Relaxed structures: SnGe4Si

In SnGe4Si, one Ge atom in 24 (site 7 of 8) was replaced by N, As or In. All runs used one cell of 36 atoms, in which the atoms and the lattice relaxed.

SnGe4Si (P3m1), relaxed in PBE (VASP):
{"group": "P3m1", "cell": {"a": 4.152, "c": 20.271}, "sites": [["Ge", "1a", 0, 0, 0.0077], ["Ge", "1a", 0, 0, 0.5013], ["Ge", "1b", "1/3", "2/3", 0.2029], ["Ge", "1b", "1/3", "2/3", 0.7025], ["Ge", "1b", "1/3", "2/3", 0.8249], ["Ge", "1c", "2/3", "1/3", 0.0471], ["Ge", "1c", "2/3", "1/3", 0.5405], ["Ge", "1c", "2/3", "1/3", 0.6635], ["Si", "1a", 0, 0, 0.3818], ["Si", "1c", "2/3", "1/3", 0.1668], ["Sn", "1a", 0, 0, 0.8756], ["Sn", "1b", "1/3", "2/3", 0.3356]]}

N substituting for Ge (site 7 of 8) in SnGe4Si (P3m1), 1 in 24, relaxed in PBE (VASP):
{"group": "P31m", "cell": {"a": 7.136, "c": 20.098}, "sites": [["Ge", "1a", 0, 0, 0.203], ["Ge", "1a", 0, 0, 0.804], ["Ge", "2b", "1/3", "2/3", 0.2026], ["Ge", "2b", "1/3", "2/3", 0.7035], ["Ge", "2b", "1/3", "2/3", 0.8252], ["Ge", "3c", 0, 0.3281, 0.0038], ["Ge", "3c", 0, 0.3375, 0.5049], ["Ge", "3c", 0, 0.6644, 0.0445], ["Ge", "3c", 0, 0.6753, 0.5457], ["Ge", "3c", 0, 0.7086, 0.6704], ["N", "1a", 0, 0, 0.7021], ["Si", "3c", 0, 0.3361, 0.3843], ["Si", "3c", 0, 0.6655, 0.1655], ["Sn", "1a", 0, 0, 0.3384], ["Sn", "2b", "1/3", "2/3", 0.3361], ["Sn", "3c", 0, 0.3216, 0.8701]]}

As substituting for Ge (site 7 of 8) in SnGe4Si (P3m1), 1 in 24, relaxed in PBE (VASP):
{"group": "P31m", "cell": {"a": 7.217, "c": 20.312}, "sites": [["As", "1a", 0, 0, 0.703], ["Ge", "1a", 0, 0, 0.2023], ["Ge", "1a", 0, 0, 0.8271], ["Ge", "2b", "1/3", "2/3", 0.2024], ["Ge", "2b", "1/3", "2/3", 0.705], ["Ge", "2b", "1/3", "2/3", 0.8268], ["Ge", "3c", 0, 0.3325, 0.0085], ["Ge", "3c", 0, 0.3341, 0.5005], ["Ge", "3c", 0, 0.6612, 0.662], ["Ge", "3c", 0, 0.6663, 0.0471], ["Ge", "3c", 0, 0.6682, 0.539], ["Si", "3c", 0, 0.3335, 0.381], ["Si", "3c", 0, 0.6664, 0.1669], ["Sn", "1a", 0, 0, 0.3352], ["Sn", "2b", "1/3", "2/3", 0.335], ["Sn", "3c", 0, 0.3346, 0.8763]]}

In substituting for Ge (site 7 of 8) in SnGe4Si (P3m1), 1 in 24, relaxed in PBE (VASP) (doubtful):
{"group": "P31m", "cell": {"a": 7.223, "c": 20.368}, "sites": [["Ge", "1a", 0, 0, 0.2025], ["Ge", "1a", 0, 0, 0.8313], ["Ge", "2b", "1/3", "2/3", 0.2027], ["Ge", "2b", "1/3", "2/3", 0.7007], ["Ge", "2b", "1/3", "2/3", 0.8242], ["Ge", "3c", 0, 0.3311, 0.4999], ["Ge", "3c", 0, 0.3355, 0.0094], ["Ge", "3c", 0, 0.6535, 0.662], ["Ge", "3c", 0, 0.6626, 0.5396], ["Ge", "3c", 0, 0.6678, 0.0479], ["In", "1a", 0, 0, 0.7025], ["Si", "3c", 0, 0.3322, 0.3807], ["Si", "3c", 0, 0.6672, 0.1675], ["Sn", "1a", 0, 0, 0.3344], ["Sn", "2b", "1/3", "2/3", 0.3353], ["Sn", "3c", 0, 0.3358, 0.8775]]}
